Relaxed structures: PtCoO2

In PtCoO2, one Pt atom in 7 was replaced by Al or Ga. All runs used one cell of 28 atoms, in which the atoms and the lattice relaxed.

Al substituting for Pt in PtCoO2 (R-3m), 1 in 7, relaxed in r2SCAN:
{"group": "R-3", "cell": {"a": 7.454, "c": 17.753}, "sites": [["Al", "3b", 0, 0, 0.5], ["Co", "3a", 0, 0, 0], ["Co", "18f", 0.0476, 0.2376, 0.6664], ["O", "6c", 0, 0, 0.392], ["O", "18f", 0.0466, 0.239, 0.0543], ["O", "18f", 0.0479, 0.2387, 0.2793], ["Pt", "18f", 0.0489, 0.244, 0.1668]]}

Al substituting for Pt in PtCoO2 (R-3m), 1 in 7, relaxed in PBEsol:
{"group": "R-3", "cell": {"a": 7.423, "c": 17.675}, "sites": [["Al", "3a", 0, 0, 0], ["Co", "3b", 0, 0, 0.5], ["Co", "18f", 0.0477, 0.8101, 0.1666], ["O", "6c", 0, 0, 0.1086], ["O", "18f", 0.0467, 0.8076, 0.5543], ["O", "18f", 0.048, 0.8091, 0.7792], ["Pt", "18f", 0.0486, 0.8055, 0.6667]]}

Al substituting for Pt in PtCoO2 (R-3m), 1 in 7, relaxed in r2SCAN+SOC:
{"group": "R-3", "cell": {"a": 7.452, "c": 17.764}, "sites": [["Al", "3b", 0, 0, 0.5], ["Co", "3a", 0, 0, 0], ["Co", "18f", 0.0476, 0.2375, 0.6664], ["O", "6c", 0, 0, 0.392], ["O", "18f", 0.0466, 0.2389, 0.0543], ["O", "18f", 0.0479, 0.2386, 0.2793], ["Pt", "18f", 0.0487, 0.2435, 0.1668]]}

Al substituting for Pt in PtCoO2 (R-3m), 1 in 7, relaxed in HSE06:
{"group": "R-3", "cell": {"a": 7.445, "c": 17.658}, "sites": [["Al", "3a", 0, 0, 0], ["Co", "3b", 0, 0, 0.5], ["Co", "18f", 0.0476, 0.81, 0.1664], ["O", "6c", 0, 0, 0.1087], ["O", "18f", 0.0469, 0.808, 0.554], ["O", "18f", 0.048, 0.8091, 0.7794], ["Pt", "18f", 0.0495, 0.8055, 0.6667]]}

Ga substituting for Pt in PtCoO2 (R-3m), 1 in 7, relaxed in r2SCAN:
{"group": "R-3", "cell": {"a": 7.445, "c": 17.865}, "sites": [["Co", "3b", 0, 0, 0.5], ["Co", "18f", 0.0475, 0.8097, 0.1673], ["Ga", "3a", 0, 0, 0], ["O", "6c", 0, 0, 0.1131], ["O", "18f", 0.0481, 0.8082, 0.7786], ["O", "18f", 0.0487, 0.8093, 0.5543], ["Pt", "18f", 0.0498, 0.8063, 0.6665]]}

Ga substituting for Pt in PtCoO2 (R-3m), 1 in 7, relaxed in PBEsol:
{"group": "R-3", "cell": {"a": 7.415, "c": 17.789}, "sites": [["Co", "3b", 0, 0, 0.5], ["Co", "18f", 0.0475, 0.8096, 0.1674], ["Ga", "3a", 0, 0, 0], ["O", "6c", 0, 0, 0.1138], ["O", "18f", 0.0481, 0.8082, 0.7785], ["O", "18f", 0.0487, 0.8094, 0.5544], ["Pt", "18f", 0.0495, 0.8067, 0.6665]]}

Ga substituting for Pt in PtCoO2 (R-3m), 1 in 7, relaxed in r2SCAN+SOC:
{"group": "R-3", "cell": {"a": 7.443, "c": 17.878}, "sites": [["Co", "3b", 0, 0, 0.5], ["Co", "18f", 0.0475, 0.8097, 0.1673], ["Ga", "3a", 0, 0, 0], ["O", "6c", 0, 0, 0.1132], ["O", "18f", 0.0481, 0.8083, 0.7786], ["O", "18f", 0.0487, 0.8094, 0.5543], ["Pt", "18f", 0.0497, 0.8066, 0.6665]]}

Ga substituting for Pt in PtCoO2 (R-3m), 1 in 7, relaxed in HSE06:
{"group": "R-3", "cell": {"a": 7.438, "c": 17.769}, "sites": [["Co", "3a", 0, 0, 0], ["Co", "18f", 0.0475, 0.2378, 0.6674], ["Ga", "3b", 0, 0, 0.5], ["O", "6c", 0, 0, 0.3863], ["O", "18f", 0.0482, 0.24, 0.2788], ["O", "18f", 0.0489, 0.2393, 0.0541], ["Pt", "18f", 0.0501, 0.2435, 0.1665]]}
